Relaxed structures: SnSi7

In SnSi7, every Sn atom was replaced by Ge or Pb. Each began in the structure of SnSi7, and the atoms and the lattice relaxed within its symmetry.

SnSi7 (Cmm2), relaxed in rev-vdW-DF2 (VASP):
{"group": "Cmm2", "cell": {"a": 3.946, "b": 9.546, "c": 9.842}, "sites": [["Si", "2a", 0, 0, 0.8144], ["Si", "2b", 0, 0.5, 0.3442], ["Si", "2b", 0, 0.5, 0.6808], ["Si", "4e", 0, 0.1826, 0.9787], ["Si", "4e", 0, 0.3196, 0.5119], ["Sn", "2a", 0, 0, 0.1795]]}

GeSi7 (Cmm2), relaxed in rev-vdW-DF2 (VASP):
{"group": "Cmm2", "cell": {"a": 3.879, "b": 9.459, "c": 9.523}, "sites": [["Ge", "2a", 0, 0, 0.1795], ["Si", "2a", 0, 0, 0.8194], ["Si", "2b", 0, 0.5, 0.3271], ["Si", "2b", 0, 0.5, 0.6793], ["Si", "4e", 0, 0.18, 0.9944], ["Si", "4e", 0, 0.3207, 0.5029]]}

PbSi7 (Cmm2), relaxed in rev-vdW-DF2 (VASP):
{"group": "Cmm2", "cell": {"a": 3.938, "b": 9.639, "c": 10.015}, "sites": [["Pb", "2a", 0, 0, 0.1772], ["Si", "2a", 0, 0, 0.8126], ["Si", "2b", 0, 0.5, 0.355], ["Si", "2b", 0, 0.5, 0.681], ["Si", "4e", 0, 0.1836, 0.9701], ["Si", "4e", 0, 0.3197, 0.517]]}

GeSi7 (Cmm2), held on the lattice of SnSi7, relaxed in rev-vdW-DF2 (VASP):
{"group": "Cmm2", "cell": {"a": 3.949, "b": 9.543, "c": 9.838}, "sites": [["Ge", "2a", 0, 0, 0.1795], ["Si", "2a", 0, 0, 0.8194], ["Si", "2b", 0, 0.5, 0.3271], ["Si", "2b", 0, 0.5, 0.6794], ["Si", "4e", 0, 0.1793, 0.9943], ["Si", "4e", 0, 0.3216, 0.503]]}
